Relaxed structures: Cs2PbTe2

Biaxial strain was applied to Cs2PbTe2 in the (001) plane. Positive strain is tensile. Indices refer to the conventional cell of the ordered crystal (Ibam). The atoms and the rest of the lattice relaxed, so that the only stress is the imposed one.

Cs2PbTe2 (Ibam), relaxed in PBEsol (VASP):
{"group": "Ibam", "cell": {"a": 8.207, "b": 15.466, "c": 7.738}, "sites": [["Cs", "8j", 0.1726, 0.3565, 0.5], ["Pb", "4a", 0, 0, 0.25], ["Te", "8j", 0.2119, 0.112, 0.5]]}

Cs2PbTe2 (Ibam), relaxed in r2SCAN (VASP):
{"group": "Ibam", "cell": {"a": 8.314, "b": 15.774, "c": 7.875}, "sites": [["Cs", "8j", 0.1736, 0.356, 0.5], ["Pb", "4a", 0, 0, 0.25], ["Te", "8j", 0.2092, 0.1111, 0.5]]}

Cs2PbTe2 (Ibam), -2.4% biaxial strain in the (001) plane, relaxed in HSE06 (VASP):
{"group": "Ibam", "cell": {"a": 8.257, "b": 15.251, "c": 8.003}, "sites": [["Cs", "8j", 0.168, 0.3565, 0.5], ["Pb", "4a", 0, 0, 0.25], ["Te", "8j", 0.2101, 0.1107, 0.5]]}

Cs2PbTe2 (Ibam), -2.4% biaxial strain in the (001) plane, relaxed in PBEsol (VASP):
{"group": "Ibam", "cell": {"a": 8.01, "b": 15.095, "c": 7.875}, "sites": [["Cs", "8j", 0.1751, 0.3573, 0.5], ["Pb", "4a", 0, 0, 0.25], ["Te", "8j", 0.2124, 0.113, 0.5]]}

Cs2PbTe2 (Ibam), -2.4% biaxial strain in the (001) plane, relaxed in r2SCAN (VASP):
{"group": "Ibam", "cell": {"a": 8.114, "b": 15.395, "c": 8.005}, "sites": [["Cs", "8j", 0.1758, 0.3566, 0.5], ["Pb", "4a", 0, 0, 0.25], ["Te", "8j", 0.2101, 0.1122, 0.5]]}

Cs2PbTe2 (Ibam), -1.2% biaxial strain in the (001) plane, relaxed in HSE06 (VASP):
{"group": "Ibam", "cell": {"a": 8.359, "b": 15.438, "c": 7.932}, "sites": [["Cs", "8j", 0.167, 0.356, 0.5], ["Pb", "4a", 0, 0, 0.25], ["Te", "8j", 0.2101, 0.1101, 0.5]]}

Cs2PbTe2 (Ibam), -1.2% biaxial strain in the (001) plane, relaxed in PBEsol (VASP):
{"group": "Ibam", "cell": {"a": 8.109, "b": 15.281, "c": 7.803}, "sites": [["Cs", "8j", 0.1739, 0.3568, 0.5], ["Pb", "4a", 0, 0, 0.25], ["Te", "8j", 0.2123, 0.1125, 0.5]]}

Cs2PbTe2 (Ibam), -1.2% biaxial strain in the (001) plane, relaxed in r2SCAN (VASP):
{"group": "Ibam", "cell": {"a": 8.214, "b": 15.585, "c": 7.938}, "sites": [["Cs", "8j", 0.1747, 0.3563, 0.5], ["Pb", "4a", 0, 0, 0.25], ["Te", "8j", 0.2097, 0.1117, 0.5]]}

Cs2PbTe2 (Ibam), +1.2% biaxial strain in the (001) plane, relaxed in HSE06 (VASP):
{"group": "Ibam", "cell": {"a": 8.562, "b": 15.813, "c": 7.801}, "sites": [["Cs", "8j", 0.1652, 0.3556, 0.5], ["Pb", "4a", 0, 0, 0.25], ["Te", "8j", 0.2092, 0.109, 0.5]]}

Cs2PbTe2 (Ibam), +1.2% biaxial strain in the (001) plane, relaxed in PBEsol (VASP):
{"group": "Ibam", "cell": {"a": 8.306, "b": 15.652, "c": 7.676}, "sites": [["Cs", "8j", 0.1714, 0.3561, 0.5], ["Pb", "4a", 0, 0, 0.25], ["Te", "8j", 0.2114, 0.1113, 0.5]]}

Cs2PbTe2 (Ibam), +1.2% biaxial strain in the (001) plane, relaxed in r2SCAN (VASP):
{"group": "Ibam", "cell": {"a": 8.413, "b": 15.963, "c": 7.815}, "sites": [["Cs", "8j", 0.1726, 0.3557, 0.5], ["Pb", "4a", 0, 0, 0.25], ["Te", "8j", 0.2088, 0.1106, 0.5]]}

Cs2PbTe2 (Ibam), +2.4% biaxial strain in the (001) plane, relaxed in HSE06 (VASP):
{"group": "Ibam", "cell": {"a": 8.663, "b": 16.001, "c": 7.738}, "sites": [["Cs", "8j", 0.1646, 0.3555, 0.5], ["Pb", "4a", 0, 0, 0.25], ["Te", "8j", 0.2086, 0.1084, 0.5]]}

Cs2PbTe2 (Ibam), +2.4% biaxial strain in the (001) plane, relaxed in PBEsol (VASP):
{"group": "Ibam", "cell": {"a": 8.404, "b": 15.838, "c": 7.617}, "sites": [["Cs", "8j", 0.1705, 0.3559, 0.5], ["Pb", "4a", 0, 0, 0.25], ["Te", "8j", 0.2109, 0.1107, 0.5]]}

Cs2PbTe2 (Ibam), +2.4% biaxial strain in the (001) plane, relaxed in r2SCAN (VASP):
{"group": "Ibam", "cell": {"a": 8.513, "b": 16.153, "c": 7.759}, "sites": [["Cs", "8j", 0.1718, 0.3555, 0.5], ["Pb", "4a", 0, 0, 0.25], ["Te", "8j", 0.2082, 0.1099, 0.5]]}

Cs2PbTe2 (Ibam), +2.4% biaxial strain in the (001) plane, other dimensions held, relaxed in HSE06 (VASP):
{"group": "Ibam", "cell": {"a": 8.663, "b": 16.001, "c": 7.864}, "sites": [["Cs", "8j", 0.1658, 0.3558, 0.5], ["Pb", "4a", 0, 0, 0.25], ["Te", "8j", 0.2073, 0.1076, 0.5]]}

Cs2PbTe2 (Ibam), +2.4% biaxial strain in the (001) plane, other dimensions held, relaxed in PBEsol (VASP):
{"group": "Ibam", "cell": {"a": 8.404, "b": 15.838, "c": 7.738}, "sites": [["Cs", "8j", 0.1716, 0.3562, 0.5], ["Pb", "4a", 0, 0, 0.25], ["Te", "8j", 0.2096, 0.1099, 0.5]]}

Cs2PbTe2 (Ibam), +2.4% biaxial strain in the (001) plane, other dimensions held, relaxed in r2SCAN (VASP):
{"group": "Ibam", "cell": {"a": 8.513, "b": 16.153, "c": 7.875}, "sites": [["Cs", "8j", 0.1729, 0.3558, 0.5], ["Pb", "4a", 0, 0, 0.25], ["Te", "8j", 0.207, 0.1092, 0.5]]}
